Relaxed structures from a DFT study of InP (F-43m) with Mg on 6.25% of the In sites (1.2×10²¹ cm⁻³); periodic array of neutral dopants, at the undoped r2SCAN+rVV10 lattice

They can include metastable forms, forms that only their symmetry keeps from distorting, and reference structures, such as a clean host or a free molecule. Many lattices were held, and may come from another functional.

A doped cell (In15MgP16), relaxed in r2SCAN on the undoped crystal's lattice:
{"group": "I-43m", "cell": {"a": 11.771}, "sites": [["In", "6b", 0, 0, 0.5], ["In", "24g", 0.0022, 0.2489, 0.2489], ["Mg", "2a", 0, 0, 0], ["P", "8c", 0.1235, 0.1235, 0.1235], ["P", "24g", 0.1248, 0.1248, 0.6255]]}
